Sc2NbZn (P4/mmm)

This crystal was modelled from Sc2ZrZn (P4/mmm) by replacing Zr by Nb.

Structure relaxed by r2SCAN in our DFT code. Also run on that structure: RPA@r2SCAN (VASP). Relaxed separately: the hybrid HSE06 (our DFT code) and PBEsol (our DFT code).

Computing times, on virtual CPUs of a shared AMD EPYC server
Method | k-points | One run
r2SCAN (our DFT code) | 12×12×5 | 27 s on 1 CPU
PBEsol (our DFT code) | 12×12×5 | 26 s on 1 CPU
mBEEF (VASP) | 12×12×5 | not given
r2SCAN+rVV10 (VASP) | 12×12×5 | not given
HSE06 (our DFT code) | 10×10×4 | 50 s on 2 CPUs
RPA@r2SCAN (VASP) | n/a | not given
PBEsol+DMFT (w2dynamics) | 16×16×6 | not given
One run is the wall time to compute the 4-atom cell from scratch, at fixed geometry with those k-points, plus any analysis of its bands, orbitals and charges, which differs between methods. The RPA's time for a cell covers about twenty starts of its program, on the primitive cell and several k-meshes, which count as one run. DMFT's k-points and times are for primitive cells, which can have fewer atoms, and one run covers its bands and all the iterations of its loop.

The RPA's numerical error is about 5 meV per atom in a crystal with a clear gap and 15 in one without, or at times three times that, so it doesn't resolve smaller differences. HSE06 tends to make a metal's bands too wide and its moments too large, so a GGA is often nearer to measurement. The density of states is a broadened average over interpolated bands, and can be 20% or more from the value at the Fermi level itself.

Formation energy (eV/atom): r2SCAN gives −0.123, HSE06 gives −0.109, PBEsol gives −0.096, RPA@r2SCAN gives −0.099
Volume per atom (Å³): r2SCAN gives 19.51, HSE06 gives 19.76, PBEsol gives 18.84
Bulk modulus (GPa): HSE06 gives 91, PBEsol gives 92
Density of states at E_F (states/eV per atom): r2SCAN gives 0.77, HSE06 gives 0.59, PBEsol gives 0.89
Shear modulus (GPa): HSE06 gives 57, PBEsol gives 40
Debye temperature from elasticity (K): HSE06 gives 405, PBEsol gives 339
Highest phonon at Γ (cm⁻¹): r2SCAN gives 224, HSE06 gives 226, PBEsol gives 228

It has no band gap in r2SCAN, and the states at the Fermi level are mainly Sc d and Nb d. It has none in HSE06 either. Dynamical mean-field theory (PBEsol+DMFT in w2dynamics; U = 3 eV and J = 0.48 eV on Nb d) describes the paramagnet at 600 K. Such results depend on U and J. The paramagnet is a Fermi liquid. It has a mass enhancement of 1.1 and no large unscreened d moment.

At 0 K, r2SCAN finds no imaginary vibration at the zone centre, though the machine-learned potential PET-MAD-S 1.6 finds it unstable, with imaginary vibration in a supercell of 64 atoms (down to 75i cm⁻¹).

Tetragonal, P4/mmm (No. 123), with a = 3.126 Å, c = 7.985 Å
Sc 2g (0, 0, 0.267)
Zn 1d (1/2, 1/2, 1/2)
Nb 1c (1/2, 1/2, 0)